Relaxed structures: Al2AsSb

In Al2AsSb, one Sb atom in 7 was replaced by Se, Sn or Te. All runs used one cell of 28 atoms, in which the atoms and the lattice relaxed.

Se substituting for Sb in Al2AsSb (R3m), 1 in 7, relaxed in PBE (VASP):
{"group": "R3", "cell": {"a": 11.136, "c": 20.7}, "sites": [["Al", "3a", 0, 0, 0.0763], ["Al", "3a", 0, 0, 0.5653], ["Al", "9b", 0.0473, 0.2383, 0.7434], ["Al", "9b", 0.0528, 0.2389, 0.2312], ["Al", "9b", 0.1415, 0.7124, 0.0782], ["Al", "9b", 0.1476, 0.7117, 0.5664], ["As", "3a", 0, 0, 0.4459], ["As", "9b", 0.0484, 0.2378, 0.1109], ["As", "9b", 0.1451, 0.7132, 0.4467], ["Sb", "9b", 0.0498, 0.2413, 0.6137], ["Sb", "9b", 0.1453, 0.7201, 0.9482], ["Se", "3a", 0, 0, 0.9466]]}

Sn substituting for Sb in Al2AsSb (R3m), 1 in 7, relaxed in PBE (VASP):
{"group": "R3", "cell": {"a": 11.138, "c": 20.965}, "sites": [["Al", "3a", 0, 0, 0.0762], ["Al", "3a", 0, 0, 0.5649], ["Al", "9b", 0.0479, 0.2385, 0.7435], ["Al", "9b", 0.0481, 0.2397, 0.2323], ["Al", "9b", 0.1435, 0.7157, 0.0763], ["Al", "9b", 0.1461, 0.713, 0.564], ["As", "3a", 0, 0, 0.446], ["As", "9b", 0.0475, 0.2384, 0.114], ["As", "9b", 0.142, 0.7146, 0.4454], ["Sb", "9b", 0.0503, 0.2392, 0.6146], ["Sb", "9b", 0.1424, 0.7148, 0.9475], ["Sn", "3a", 0, 0, 0.95]]}

Te substituting for Sb in Al2AsSb (R3m), 1 in 7, relaxed in PBE (VASP):
{"group": "R3", "cell": {"a": 11.206, "c": 20.777}, "sites": [["Al", "3a", 0, 0, 0.4347], ["Al", "3a", 0, 0, 0.9178], ["Al", "9b", 0.0463, 0.8092, 0.589], ["Al", "9b", 0.0486, 0.804, 0.1024], ["Al", "9b", 0.1427, 0.428, 0.9229], ["Al", "9b", 0.1446, 0.4283, 0.435], ["As", "3a", 0, 0, 0.5542], ["As", "9b", 0.0475, 0.8108, 0.2214], ["As", "9b", 0.1426, 0.4274, 0.5549], ["Sb", "9b", 0.0498, 0.8117, 0.7187], ["Sb", "9b", 0.1419, 0.4284, 0.0525], ["Te", "3a", 0, 0, 0.0527]]}
